Relaxed structures: LaPdCuSn2

In LaPdCuSn2, one Pd atom in 6 was replaced by Co or Pt. All runs used one cell of 30 atoms, in which the atoms and the lattice relaxed.

LaPdCuSn2 (Cmme), relaxed in r2SCAN:
{"group": "Cmme", "cell": {"a": 6.378, "b": 6.402, "c": 10.851}, "sites": [["Cu", "4a", 0.25, 0, 0], ["La", "4g", 0, 0.25, 0.2366], ["Pd", "4g", 0, 0.25, 0.6344], ["Sn", "4b", 0.25, 0, 0.5], ["Sn", "4g", 0, 0.25, 0.8774]]}

LaPdCuSn2 (Cmme), relaxed in PBEsol:
{"group": "Cmme", "cell": {"a": 6.325, "b": 6.348, "c": 10.739}, "sites": [["Cu", "4a", 0.25, 0, 0], ["La", "4g", 0, 0.25, 0.2367], ["Pd", "4g", 0, 0.25, 0.6351], ["Sn", "4b", 0.25, 0, 0.5], ["Sn", "4g", 0, 0.25, 0.8776]]}

LaPdCuSn2 (Cmme), relaxed in HSE06:
{"group": "Cmme", "cell": {"a": 6.373, "b": 6.397, "c": 10.875}, "sites": [["Cu", "4a", 0.25, 0, 0], ["La", "4g", 0, 0.25, 0.2381], ["Pd", "4g", 0, 0.25, 0.633], ["Sn", "4b", 0.25, 0, 0.5], ["Sn", "4g", 0, 0.25, 0.8754]]}

Co substituting for Pd in LaPdCuSn2 (Cmme), 1 in 6, relaxed in r2SCAN:
{"group": "Cmm2", "cell": {"a": 6.388, "b": 19.134, "c": 10.743}, "sites": [["Co", "2a", 0, 0, 0.6155], ["Cu", "4c", 0.25, 0.25, 0.002], ["Cu", "8f", 0.2269, 0.0772, 0.9968], ["La", "2a", 0, 0, 0.2452], ["La", "2b", 0, 0.5, 0.7577], ["La", "4e", 0, 0.1683, 0.7631], ["La", "4e", 0, 0.3337, 0.2378], ["Pd", "2b", 0, 0.5, 0.3657], ["Pd", "4e", 0, 0.1674, 0.369], ["Pd", "4e", 0, 0.3335, 0.639], ["Sn", "2a", 0, 0, 0.8469], ["Sn", "2b", 0, 0.5, 0.1189], ["Sn", "4c", 0.25, 0.25, 0.5035], ["Sn", "4e", 0, 0.1661, 0.124], ["Sn", "4e", 0, 0.3376, 0.8851], ["Sn", "8f", 0.2475, 0.0824, 0.504]]}

Co substituting for Pd in LaPdCuSn2 (Cmme), 1 in 6, relaxed in PBEsol:
{"group": "Cmm2", "cell": {"a": 6.332, "b": 18.978, "c": 10.629}, "sites": [["Co", "2a", 0, 0, 0.613], ["Cu", "4c", 0.25, 0.25, 0.0017], ["Cu", "8f", 0.2233, 0.076, 0.9967], ["La", "2a", 0, 0, 0.2466], ["La", "2b", 0, 0.5, 0.7563], ["La", "4e", 0, 0.1689, 0.7636], ["La", "4e", 0, 0.3334, 0.2377], ["Pd", "2b", 0, 0.5, 0.3644], ["Pd", "4e", 0, 0.1678, 0.3682], ["Pd", "4e", 0, 0.3337, 0.6415], ["Sn", "2a", 0, 0, 0.8434], ["Sn", "2b", 0, 0.5, 0.118], ["Sn", "4c", 0.25, 0.25, 0.5046], ["Sn", "4e", 0, 0.166, 0.1235], ["Sn", "4e", 0, 0.3389, 0.8876], ["Sn", "8f", 0.2485, 0.0828, 0.5036]]}

Co substituting for Pd in LaPdCuSn2 (Cmme), 1 in 6, relaxed in HSE06:
{"group": "Cmm2", "cell": {"a": 6.393, "b": 19.138, "c": 10.738}, "sites": [["Co", "2a", 0, 0, 0.6114], ["Cu", "4c", 0.25, 0.25, 0.0023], ["Cu", "8f", 0.2287, 0.077, 0.9963], ["La", "2a", 0, 0, 0.2483], ["La", "2b", 0, 0.5, 0.7555], ["La", "4e", 0, 0.1681, 0.7615], ["La", "4e", 0, 0.3335, 0.2388], ["Pd", "2b", 0, 0.5, 0.369], ["Pd", "4e", 0, 0.1674, 0.3706], ["Pd", "4e", 0, 0.3327, 0.6379], ["Sn", "2a", 0, 0, 0.8434], ["Sn", "2b", 0, 0.5, 0.1225], ["Sn", "4c", 0.25, 0.25, 0.5032], ["Sn", "4e", 0, 0.1656, 0.1258], ["Sn", "4e", 0, 0.3375, 0.8832], ["Sn", "8f", 0.248, 0.0828, 0.5045]]}

Pt substituting for Pd in LaPdCuSn2 (Cmme), 1 in 6, relaxed in r2SCAN:
{"group": "Cmm2", "cell": {"a": 6.403, "b": 19.145, "c": 10.846}, "sites": [["Cu", "4c", 0.25, 0.25, 0.0001], ["Cu", "8f", 0.2498, 0.0833, 0], ["La", "2a", 0, 0, 0.2384], ["La", "2b", 0, 0.5, 0.7621], ["La", "4e", 0, 0.1659, 0.7628], ["La", "4e", 0, 0.3334, 0.2361], ["Pd", "2b", 0, 0.5, 0.3664], ["Pd", "4e", 0, 0.1669, 0.3662], ["Pd", "4e", 0, 0.3332, 0.6347], ["Pt", "2a", 0, 0, 0.6337], ["Sn", "2a", 0, 0, 0.8774], ["Sn", "2b", 0, 0.5, 0.1229], ["Sn", "4c", 0.25, 0.25, 0.5007], ["Sn", "4e", 0, 0.1666, 0.1229], ["Sn", "4e", 0, 0.3334, 0.8775], ["Sn", "8f", 0.2492, 0.4163, 0.4993]]}

Pt substituting for Pd in LaPdCuSn2 (Cmme), 1 in 6, relaxed in PBEsol:
{"group": "Cmm2", "cell": {"a": 6.348, "b": 18.984, "c": 10.738}, "sites": [["Cu", "4c", 0.25, 0.25, 0.0001], ["Cu", "8f", 0.2491, 0.4164, 0.0002], ["La", "2a", 0, 0, 0.238], ["La", "2b", 0, 0.5, 0.7621], ["La", "4e", 0, 0.1657, 0.7627], ["La", "4e", 0, 0.3334, 0.2364], ["Pd", "2b", 0, 0.5, 0.3655], ["Pd", "4e", 0, 0.1669, 0.3652], ["Pd", "4e", 0, 0.3332, 0.6351], ["Pt", "2a", 0, 0, 0.6354], ["Sn", "2a", 0, 0, 0.879], ["Sn", "2b", 0, 0.5, 0.1228], ["Sn", "4c", 0.25, 0.25, 0.5004], ["Sn", "4e", 0, 0.1666, 0.1225], ["Sn", "4e", 0, 0.3332, 0.8773], ["Sn", "8f", 0.2493, 0.4163, 0.4992]]}

Pt substituting for Pd in LaPdCuSn2 (Cmme), 1 in 6, relaxed in HSE06:
{"group": "Cmm2", "cell": {"a": 6.397, "b": 19.125, "c": 10.869}, "sites": [["Cu", "4c", 0.25, 0.25, 0.0002], ["Cu", "8f", 0.2481, 0.0829, 0], ["La", "2a", 0, 0, 0.2408], ["La", "2b", 0, 0.5, 0.7602], ["La", "4e", 0, 0.166, 0.7615], ["La", "4e", 0, 0.3334, 0.2372], ["Pd", "2b", 0, 0.5, 0.3674], ["Pd", "4e", 0, 0.1673, 0.3678], ["Pd", "4e", 0, 0.3333, 0.6341], ["Pt", "2a", 0, 0, 0.6306], ["Sn", "2a", 0, 0, 0.8734], ["Sn", "2b", 0, 0.5, 0.1246], ["Sn", "4c", 0.25, 0.25, 0.5014], ["Sn", "4e", 0, 0.1666, 0.1251], ["Sn", "4e", 0, 0.3337, 0.8763], ["Sn", "8f", 0.2488, 0.4161, 0.499]]}
